Relaxed structures: TiPd

A uniaxial stress strained TiPd along [010]. Positive strain is tensile. The atoms and the rest of the lattice relaxed, so that the only stress is the imposed one.

TiPd (Pmma), relaxed in PBE (VASP):
{"group": "Pmma", "cell": {"a": 4.587, "b": 2.799, "c": 4.896}, "sites": [["Pd", "2f", 0.25, 0.5, 0.188], ["Ti", "2e", 0.25, 0, 0.7026]]}

TiPd (Pmma), +1.5% uniaxial strain along [010], relaxed in PBE (VASP):
{"group": "Pmma", "cell": {"a": 4.563, "b": 2.841, "c": 4.882}, "sites": [["Pd", "2f", 0.25, 0.5, 0.1889], ["Ti", "2e", 0.25, 0, 0.7042]]}

TiPd (Pmma), +1.5% uniaxial strain along [010], relaxed in r2SCAN (VASP):
{"group": "Pmma", "cell": {"a": 4.54, "b": 2.824, "c": 4.864}, "sites": [["Pd", "2f", 0.25, 0.5, 0.1879], ["Ti", "2e", 0.25, 0, 0.7053]]}

TiPd (Pmma), +3% uniaxial strain along [010], relaxed in PBE (VASP):
{"group": "Pmma", "cell": {"a": 4.539, "b": 2.883, "c": 4.864}, "sites": [["Pd", "2f", 0.25, 0.5, 0.1901], ["Ti", "2e", 0.25, 0, 0.7059]]}

TiPd (Pmma), +3% uniaxial strain along [010], relaxed in r2SCAN (VASP):
{"group": "Pmma", "cell": {"a": 4.513, "b": 2.866, "c": 4.852}, "sites": [["Pd", "2f", 0.25, 0.5, 0.1886], ["Ti", "2e", 0.25, 0, 0.7072]]}

TiPd (Pmma), +4.5% uniaxial strain along [010], relaxed in PBE (VASP):
{"group": "Pmma", "cell": {"a": 4.513, "b": 2.925, "c": 4.845}, "sites": [["Pd", "2f", 0.25, 0.5, 0.1915], ["Ti", "2e", 0.25, 0, 0.7081]]}

TiPd (Pmma), +4.5% uniaxial strain along [010], relaxed in r2SCAN (VASP):
{"group": "Pmma", "cell": {"a": 4.484, "b": 2.908, "c": 4.834}, "sites": [["Pd", "2f", 0.25, 0.5, 0.1898], ["Ti", "2e", 0.25, 0, 0.7095]]}

TiPd (Pmma), +4.5% uniaxial strain along [010], relaxed in LDA (SIESTA):
{"group": "Pmma", "cell": {"a": 4.409, "b": 2.86, "c": 4.728}, "sites": [["Pd", "2f", 0.25, 0.5, 0.1899], ["Ti", "2e", 0.25, 0, 0.7045]]}

TiPd (Pmma), +4.5% uniaxial strain along [010], other dimensions held, relaxed in PBE (VASP):
{"group": "Pmma", "cell": {"a": 4.586, "b": 2.925, "c": 4.896}, "sites": [["Pd", "2f", 0.25, 0.5, 0.1908], ["Ti", "2e", 0.25, 0, 0.709]]}

TiPd (Pmma), +4.5% uniaxial strain along [010], other dimensions held, relaxed in r2SCAN (VASP):
{"group": "Pmma", "cell": {"a": 4.567, "b": 2.908, "c": 4.873}, "sites": [["Pd", "2f", 0.25, 0.5, 0.1895], ["Ti", "2e", 0.25, 0, 0.7105]]}
